Crystal record: BaScAlB2O7 (R3)

BaScAlB2O7 was modelled from BaAl2B2O7 (R32) by replacing 50% of the Al by Sc in an ordered pattern.

Method
The geometry is from PBE (VASP, 520 eV cutoff) under symmetry constraints. Single-point runs followed with the hybrid HSE06 (VASP). Values from the machine-learned potential MACE-MPA-0+D3(BJ) follow a separate relaxation.

Computing times, on virtual CPUs of a shared server
Method | k-points | One run
PBE (VASP) | 5×5×5 | not given
r2SCAN (GPAW) | 5×5×5 | 25 min on 6 CPUs
HSE06 (VASP) | 3×3×3 | not given
MACE-MPA-0+D3(BJ) | n/a | under 1 s on 1 CPU
One run is the wall time to compute the 12-atom cell from scratch, at fixed geometry with those k-points, plus any analysis of its bands, orbitals and charges, which differs between methods.

Structure
data_BaScAlB2O7
_symmetry_space_group_name_H-M 'R3'
_symmetry_Int_Tables_number 146
_cell_length_a 5.15
_cell_length_b 5.15
_cell_length_c 25.878
_cell_angle_alpha 90
_cell_angle_beta 90
_cell_angle_gamma 120
loop_
_atom_site_label
_atom_site_fract_x
_atom_site_fract_y
_atom_site_fract_z
B1 0 0 0.735
B2 0 0 0.2679
O1 0.2498 0.284 0.2691
O2 0 0 0.4938
O3 0.5536 0.0271 0.0654
Sc1 0 0 0.567
Al1 0 0 0.4278
Ba1 0 0 0.005

Properties
Property | Method and value
Band gap (eV) | PBE gives 4.53, HSE06 gives 6.09
Formation energy (eV/atom) | PBE gives −2.923, MACE-MPA-0+D3(BJ) gives −3.063
Volume per atom (Å³) | PBE gives 16.51, MACE-MPA-0+D3(BJ) gives 16.31
Mean static permittivity | PBE gives 6.6
Bulk modulus (GPa) | PBE gives 77
Harmonic-mean electron mass (m_e) | PBE gives 0.579

In PBE the gap is direct; the valence edge is mainly O p.

Stability
At 0 K, PBE finds no imaginary vibration at the zone centre, though MACE-MPA-0+D3(BJ) finds it unstable against strain. Its PBE energy of mixing from BaAl2B2O7 and BaSc2B2O7 in the R32 structure is +6 meV/atom.